Relaxed structures: Si3W2C2N3

In Si3W2C2N3 at 16 GPa, every W atom was replaced by Al, Cr, Ru or Ta. Each began in the structure of Si3W2C2N3, and the atoms and the lattice relaxed at 16 GPa within its symmetry.

Si3W2C2N3 (R3m), at 16 GPa, relaxed in PBEsol (VASP):
{"group": "R3m", "cell": {"a": 2.756, "c": 38.554}, "sites": [["C", "3a", 0, 0, 0.1013], ["C", "3a", 0, 0, 0.708], ["N", "3a", 0, 0, 0.2923], ["N", "3a", 0, 0, 0.4911], ["N", "3a", 0, 0, 0.9065], ["Si", "3a", 0, 0, 0.4028], ["Si", "3a", 0, 0, 0.6005], ["Si", "3a", 0, 0, 0.7958], ["W", "3a", 0, 0, 0.0036], ["W", "3a", 0, 0, 0.1982]]}

Si3Al2C2N3 (R3m), at 16 GPa, relaxed in PBEsol (VASP):
{"group": "R3m", "cell": {"a": 2.839, "c": 34.846}, "sites": [["Al", "3a", 0, 0, 0.8017], ["Al", "3a", 0, 0, 0.9975], ["C", "3a", 0, 0, 0.2982], ["C", "3a", 0, 0, 0.8976], ["N", "3a", 0, 0, 0.0978], ["N", "3a", 0, 0, 0.4982], ["N", "3a", 0, 0, 0.7042], ["Si", "3a", 0, 0, 0.2032], ["Si", "3a", 0, 0, 0.4], ["Si", "3a", 0, 0, 0.6017]]}

Si3Cr2C2N3 (R3m), at 16 GPa, spin-polarized, relaxed in PBEsol (VASP):
{"group": "R3m", "cell": {"a": 2.711, "c": 35.993}, "sites": [["C", "3a", 0, 0, 0.2966], ["C", "3a", 0, 0, 0.8989], ["Cr", "3a", 0, 0, 0.8005], ["Cr", "3a", 0, 0, 0.9977], ["N", "3a", 0, 0, 0.0955], ["N", "3a", 0, 0, 0.5049], ["N", "3a", 0, 0, 0.7057], ["Si", "3a", 0, 0, 0.2015], ["Si", "3a", 0, 0, 0.3995], ["Si", "3a", 0, 0, 0.5992]]}

Si3Ru2C2N3 (R3m), at 16 GPa, relaxed in PBEsol (VASP):
{"group": "R3m", "cell": {"a": 2.752, "c": 38.392}, "sites": [["C", "3a", 0, 0, 0.2944], ["C", "3a", 0, 0, 0.8996], ["N", "3a", 0, 0, 0.0972], ["N", "3a", 0, 0, 0.51], ["N", "3a", 0, 0, 0.7099], ["Ru", "3a", 0, 0, 0.7995], ["Ru", "3a", 0, 0, 0.9942], ["Si", "3a", 0, 0, 0.2017], ["Si", "3a", 0, 0, 0.3984], ["Si", "3a", 0, 0, 0.5951]]}

Si3Ta2C2N3 (R3m), at 16 GPa, relaxed in PBEsol (VASP):
{"group": "R3m", "cell": {"a": 2.784, "c": 38.502}, "sites": [["C", "3a", 0, 0, 0.1013], ["C", "3a", 0, 0, 0.7085], ["N", "3a", 0, 0, 0.293], ["N", "3a", 0, 0, 0.4908], ["N", "3a", 0, 0, 0.9075], ["Si", "3a", 0, 0, 0.4021], ["Si", "3a", 0, 0, 0.6004], ["Si", "3a", 0, 0, 0.7954], ["Ta", "3a", 0, 0, 0.003], ["Ta", "3a", 0, 0, 0.198]]}
